Relaxed structures: TiNb3Co8

One point defect at a time was put into TiNb3Co8: Co vacancy (site 1 of 2); Nb vacancy (next to 12 Co and 4 Nb). The perfect cell has 24 atoms. Its lattice was held, and the atoms relaxed.

A neutral Co vacancy (site 1 of 2) in TiNb3Co8 (P-4m2), 24-atom cell, spin-polarized, relaxed in PBEsol (VASP):
23
Lattice="-4.6765 4.6765 0 -4.6765 -4.6765 0 4.6765 0 6.612" pbc="T T T"
Nb -4.676 0.003 0.033
Co -7.17 -1.179 0.839
Co -2.183 -1.179 0.839
Co -7.013 1.159 0.826
Co -2.34 1.159 0.826
Nb -4.676 -2.333 1.654
Nb -4.676 2.358 1.701
Co -5.859 -0.05 2.462
Co -3.494 -0.05 2.462
Co -1.152 0.112 2.565
Co 1.152 0.112 2.565
Ti -2.338 -2.349 3.301
Ti -2.338 2.328 3.301
Co 0 -1.127 4.138
Co -4.676 1.191 4.119
Co -4.676 -1.195 4.152
Nb -2.333 -0.017 4.926
Nb 2.333 -0.017 4.926
Co -1.146 2.226 5.69
Co 1.146 2.226 5.69
Co -1.174 -2.287 5.808
Co 1.174 -2.287 5.808
Nb -4.676 0.019 6.58

A neutral Nb vacancy (next to 12 Co and 4 Nb) in TiNb3Co8 (P-4m2), 24-atom cell, relaxed in PBEsol (VASP):
{"group": "I-42m", "cell": {"a": 6.614, "c": 13.224}, "sites": [["Co", "8i", 0.1228, 0.1228, 0.3137], ["Co", "8i", 0.1302, 0.1302, 0.8087], ["Co", "16j", 0.1227, 0.3721, 0.4358], ["Nb", "2b", 0, 0, 0.5], ["Nb", "8i", 0.225, 0.225, 0.1149], ["Ti", "4d", 0, 0.5, 0.25]]}
